Crystal record: Ta2Ru3Rh3 (Pm)

Ta2Ru3Rh3 was modelled from TaCo3 (P63/mmc) by replacing Co by Rh, then replacing 50% of the Rh by Ru in an ordered pattern.

Method
Structure relaxed by r2SCAN in our DFT code. Relaxed separately: the hybrid HSE06 (our DFT code) and the machine-learned potential MACE-MPA-0.

Computing times, on virtual CPUs of a shared AMD EPYC server
Method | k-points | One run
r2SCAN (our DFT code) | 7×7×8 | 2.1 min on 1 CPU
r2SCAN (VASP) | 7×7×8 | not given
r2SCAN+SOC (our DFT code) | 7×7×8 | 4.6 min on 8 CPUs
HSE06 (our DFT code) | 6×6×7 | 80 s on 6 CPUs
HSEsol (our DFT code) | 6×6×7 | 81 s on 6 CPUs
MACE-MPA-0 | n/a | under 1 s on 1 CPU
One run is the wall time to compute the 8-atom cell from scratch, at fixed geometry with those k-points, plus any analysis of its bands, orbitals and charges, which differs between methods.

HSE06 tends to make a metal's bands too wide and its moments too large, so a GGA is often nearer to measurement. The density of states is a broadened average over interpolated bands, and can be 20% or more from the value at the Fermi level itself.

Structure
{"space_group": "Pm (No. 6)", "abc_angstrom": [5.498, 4.386, 5.526], "angles": [90, 119.63, 90], "sites": [["Rh", "1a", 0.3293, 0, 0.1666], ["Ru", "1b", 0.668, 0.5, 0.8289], ["Rh", "1b", 0.1652, 0.5, 0.8366], ["Rh", "1a", 0.8375, 0, 0.1673], ["Ru", "1a", 0.8314, 0, 0.6694], ["Ru", "1b", 0.1671, 0.5, 0.3306], ["Ta", "1a", 0.3337, 0, 0.6642], ["Ta", "1b", 0.6678, 0.5, 0.3363]]}

Properties
Method | Formation energy (eV/atom) | Volume per atom (Å³) | Bulk modulus (GPa) | Density of states within 0.4 eV of E_F (states/eV per atom)
r2SCAN | −0.413 | 14.48 | n/a | 0.87
HSE06 | −0.541 | 14.30 | n/a | 0.59
MACE-MPA-0 | −0.396 | 14.82 | 301 | n/a

It has no band gap in r2SCAN, and the states at the Fermi level are mainly Ru d and Rh d. It has none in HSE06 or HSEsol either.

Stability
At 0 K, MACE-MPA-0 finds no imaginary vibration in a supercell of 64 atoms. Its r2SCAN energy of mixing from TaRh3 and TaRu3 in the P63/mmc structure is −6 meV/atom.